Relaxed structures: TaWMo3P5

Biaxial strain was applied to TaWMo3P5 in the (10-10) plane. Positive strain is tensile. The atoms and the rest of the lattice relaxed, so that the only stress is the imposed one.

TaWMo3P5 (P3m1), -0.8% biaxial strain in the (10-10) plane, relaxed in PBEsol (VASP):
{"group": "Cm", "cell": {"a": 5.618, "b": 3.195, "c": 15.925, "beta": 90.0}, "sites": [["Mo", "2a", 0.0006, 0, 0.004], ["Mo", "2a", 0.0006, 0, 0.3984], ["Mo", "2a", 0.0006, 0, 0.201], ["P", "2a", 0.3325, 0, 0.9051], ["P", "2a", 0.3326, 0, 0.6956], ["P", "2a", 0.3326, 0, 0.1023], ["P", "2a", 0.3326, 0, 0.2996], ["P", "2a", 0.3326, 0, 0.4972], ["Ta", "2a", 0.0012, 0, 0.8005], ["W", "2a", 0.0007, 0, 0.5962]]}

TaWMo3P5 (P3m1), -1.6% biaxial strain in the (10-10) plane, relaxed in PBEsol (VASP):
{"group": "Cm", "cell": {"a": 5.659, "b": 3.17, "c": 15.796, "beta": 90.01}, "sites": [["Mo", "2a", 0.0013, 0, 0.3985], ["Mo", "2a", 0.0013, 0, 0.201], ["Mo", "2a", 0.0013, 0, 0.0039], ["P", "2a", 0.3317, 0, 0.9051], ["P", "2a", 0.3317, 0, 0.1022], ["P", "2a", 0.3318, 0, 0.2996], ["P", "2a", 0.3318, 0, 0.6958], ["P", "2a", 0.3318, 0, 0.4972], ["Ta", "2a", 0.0024, 0, 0.8005], ["W", "2a", 0.0015, 0, 0.5963]]}

TaWMo3P5 (P3m1), -2.4% biaxial strain in the (10-10) plane, relaxed in PBEsol (VASP):
{"group": "Cm", "cell": {"a": 5.704, "b": 3.144, "c": 15.668, "beta": 90.01}, "sites": [["Mo", "2a", 0.0021, 0, 0.3985], ["Mo", "2a", 0.0021, 0, 0.2009], ["Mo", "2a", 0.0021, 0, 0.0038], ["P", "2a", 0.3308, 0, 0.2996], ["P", "2a", 0.3308, 0, 0.1022], ["P", "2a", 0.3309, 0, 0.905], ["P", "2a", 0.331, 0, 0.4972], ["P", "2a", 0.331, 0, 0.6959], ["Ta", "2a", 0.0037, 0, 0.8006], ["W", "2a", 0.0023, 0, 0.5963]]}

TaWMo3P5 (P3m1), -2.4% biaxial strain in the (10-10) plane, other dimensions held, relaxed in PBEsol (VASP):
{"group": "Cm", "cell": {"a": 5.579, "b": 3.144, "c": 15.668, "beta": 90.0}, "sites": [["Mo", "2a", 0.0012, 0, 0.0039], ["Mo", "2a", 0.0012, 0, 0.3984], ["Mo", "2a", 0.0012, 0, 0.201], ["P", "2a", 0.3319, 0, 0.9051], ["P", "2a", 0.332, 0, 0.696], ["P", "2a", 0.332, 0, 0.1023], ["P", "2a", 0.332, 0, 0.2995], ["P", "2a", 0.3321, 0, 0.497], ["Ta", "2a", 0.002, 0, 0.8006], ["W", "2a", 0.0013, 0, 0.5963]]}
